Relaxed structures: YB2C2

One point defect at a time was put into YB2C2: C vacancy; Y vacancy; H interstitial. The perfect cell has 30 atoms. Its lattice was held, and the atoms relaxed.

YB2C2 (C2/m), relaxed in r2SCAN (VASP):
{"group": "C2/m", "cell": {"a": 7.546, "b": 7.546, "c": 3.588, "beta": 90.0}, "sites": [["B", "4h", 0, 0.1365, 0.5], ["B", "4i", 0.1365, 0.5, 0.5004], ["C", "4h", 0, 0.338, 0.5], ["C", "4i", 0.1621, 0, 0.5004], ["Y", "4e", 0.25, 0.25, 0]]}

A neutral C vacancy in YB2C2 (C2/m), 30-atom cell, relaxed in r2SCAN (VASP):
29
Lattice="5.3359 0 3.5876 0 5.3359 3.5876 -5.3359 -5.3359 3.5876" pbc="T T T"
Y -2.707 -2.653 3.546
Y 0.005 -0.005 3.574
B -3.362 -4.732 5.277
B 0.708 -1.961 5.255
C -0.878 -1.787 5.315
B -1.951 -0.721 5.346
B -3.388 0.716 5.346
C -1.81 0.856 5.333
C 1.749 4.415 5.322
C -4.403 -3.549 5.388
B -4.604 -1.938 5.371
C -3.536 -0.87 5.359
C 1.796 -0.874 5.402
B 3.389 -0.731 5.39
B 1.938 0.719 5.39
C 3.543 0.873 5.402
C 0.852 1.775 5.39
B -0.741 1.925 5.393
B 4.623 1.953 5.405
B 0.683 3.349 5.414
C -0.891 3.518 5.39
B -0.523 -3.193 5.884
Y 0.016 -0.041 7.134
Y -0.027 -5.317 7.161
Y -2.648 -2.697 7.161
Y 2.665 2.671 7.161
B -2.063 -0.696 8.865
C 0.883 1.788 8.902
C -0.88 -1.737 8.975

A neutral C vacancy in YB2C2 (C2/m), 30-atom cell, relaxed in PBE (VASP):
29
Lattice="5.349 0 3.5805 0 5.349 3.5805 -5.349 -5.349 3.5805" pbc="T T T"
Y -2.716 -2.658 3.538
Y 0.003 -0.003 3.567
B 0.711 -1.965 5.242
B -3.374 -4.736 5.277
C -0.881 -1.793 5.31
B -1.955 -0.725 5.34
B -3.398 0.718 5.34
C -1.815 0.858 5.33
C 1.761 4.433 5.317
C -4.418 -3.556 5.367
B -4.616 -1.943 5.357
C -3.543 -0.871 5.352
C 1.801 -0.875 5.393
B 3.399 -0.734 5.38
B 1.942 0.722 5.38
C 3.549 0.873 5.392
C 0.854 1.783 5.376
B -0.743 1.93 5.375
B 4.631 1.955 5.379
B 0.689 3.362 5.401
C -0.889 3.526 5.376
B -0.53 -3.206 5.866
Y -0.025 -5.335 7.147
Y -2.659 -2.702 7.147
Y 0.019 -0.044 7.119
Y 2.673 2.675 7.148
C -0.88 -1.745 8.947
B -2.059 -0.702 8.858
C 0.883 1.792 8.89

A neutral Y vacancy in YB2C2 (C2/m), 30-atom cell, relaxed in r2SCAN (VASP):
{"group": "P-1", "cell": {"a": 6.43, "b": 6.43, "c": 8.355, "alpha": 73.12, "beta": 73.12, "gamma": 71.86}, "sites": [["B", "2i", 0.0241, 0.8007, 0.8364], ["B", "2i", 0.0506, 0.5472, 0.5882], ["B", "2i", 0.2922, 0.7907, 0.0709], ["B", "2i", 0.3009, 0.5281, 0.8332], ["B", "2i", 0.3656, 0.1402, 0.4988], ["B", "2i", 0.3827, 0.8777, 0.2573], ["C", "2i", 0.1039, 0.6094, 0.7308], ["C", "2i", 0.1555, 0.3324, 0.504], ["C", "2i", 0.1755, 0.9959, 0.1648], ["C", "2i", 0.2178, 0.7198, 0.9419], ["C", "2i", 0.4486, 0.9534, 0.3873], ["C", "2i", 0.4975, 0.3238, 0.8421], ["Y", "1b", 0, 0, 0.5], ["Y", "2i", 0.1732, 0.1747, 0.8239], ["Y", "2i", 0.3345, 0.3371, 0.1722]]}

A neutral Y vacancy in YB2C2 (C2/m), 30-atom cell, relaxed in PBE (VASP):
{"group": "P-1", "cell": {"a": 6.437, "b": 6.437, "c": 8.369, "alpha": 72.95, "beta": 72.95, "gamma": 71.98}, "sites": [["B", "2i", 0.0237, 0.8008, 0.8366], ["B", "2i", 0.0501, 0.5471, 0.5888], ["B", "2i", 0.292, 0.7908, 0.0707], ["B", "2i", 0.3008, 0.5274, 0.8338], ["B", "2i", 0.365, 0.1401, 0.4989], ["B", "2i", 0.383, 0.8784, 0.257], ["C", "2i", 0.104, 0.6095, 0.731], ["C", "2i", 0.1555, 0.3328, 0.5038], ["C", "2i", 0.176, 0.996, 0.1645], ["C", "2i", 0.2175, 0.7195, 0.942], ["C", "2i", 0.4485, 0.9532, 0.3877], ["C", "2i", 0.4978, 0.3234, 0.8421], ["Y", "1b", 0, 0, 0.5], ["Y", "2i", 0.1736, 0.1751, 0.8234], ["Y", "2i", 0.3346, 0.3369, 0.172]]}

A neutral H interstitial in YB2C2 (C2/m), 30-atom cell, relaxed in r2SCAN (VASP):
31
Lattice="5.3359 0 3.5876 0 5.3359 3.5876 -5.3359 -5.3359 3.5876" pbc="T T T"
Y -2.625 -2.67 3.562
Y 0.002 -0.013 3.57
Y 2.666 2.66 3.581
Y 0.008 5.319 3.581
H -0.691 1.961 3.862
B -0.714 1.938 5.18
C -4.454 -3.532 5.319
B -4.594 -1.942 5.335
C 1.82 -0.863 5.341
B 3.413 -0.72 5.339
B 1.964 0.73 5.339
C 3.551 0.868 5.34
B 4.625 1.941 5.289
B -3.377 -4.606 5.389
C -1.785 -4.469 5.406
C 0.884 -3.533 5.385
B -0.711 -3.394 5.386
B 0.746 -1.938 5.41
C -0.849 -1.8 5.385
C -3.52 -0.867 5.421
B -1.929 -0.726 5.433
B -3.379 0.723 5.433
C 0.908 1.817 5.402
B 0.744 3.397 5.398
C -0.835 3.561 5.402
C 1.823 4.475 5.409
C -1.796 0.857 5.565
Y 0.013 0.027 7.149
Y 2.671 2.655 7.157
C -0.849 -1.802 8.906
B -1.923 -0.725 8.977

A neutral H interstitial in YB2C2 (C2/m), 30-atom cell, relaxed in PBE (VASP):
31
Lattice="5.349 0 3.5805 0 5.349 3.5805 -5.349 -5.349 3.5805" pbc="T T T"
Y -2.632 -2.676 3.553
Y 0.002 -0.013 3.564
Y 2.675 2.667 3.575
Y 0.008 5.333 3.575
H -0.685 1.974 3.846
B -0.718 1.941 5.177
C -4.466 -3.54 5.312
B -4.604 -1.945 5.327
C 1.826 -0.864 5.33
B 3.423 -0.724 5.328
B 1.966 0.732 5.328
C 3.558 0.868 5.329
B 4.634 1.944 5.288
B -3.387 -4.616 5.376
C -1.791 -4.481 5.391
C 0.884 -3.54 5.377
B -0.714 -3.404 5.377
B 0.749 -1.941 5.399
C -0.85 -1.806 5.377
C -3.527 -0.868 5.411
B -1.933 -0.731 5.422
B -3.389 0.726 5.422
C 0.908 1.823 5.39
B 0.748 3.407 5.387
C -0.836 3.567 5.39
C 1.829 4.488 5.396
C -1.802 0.857 5.545
Y 0.014 0.027 7.134
Y 2.677 2.661 7.145
C -0.85 -1.808 8.892
B -1.926 -0.729 8.956
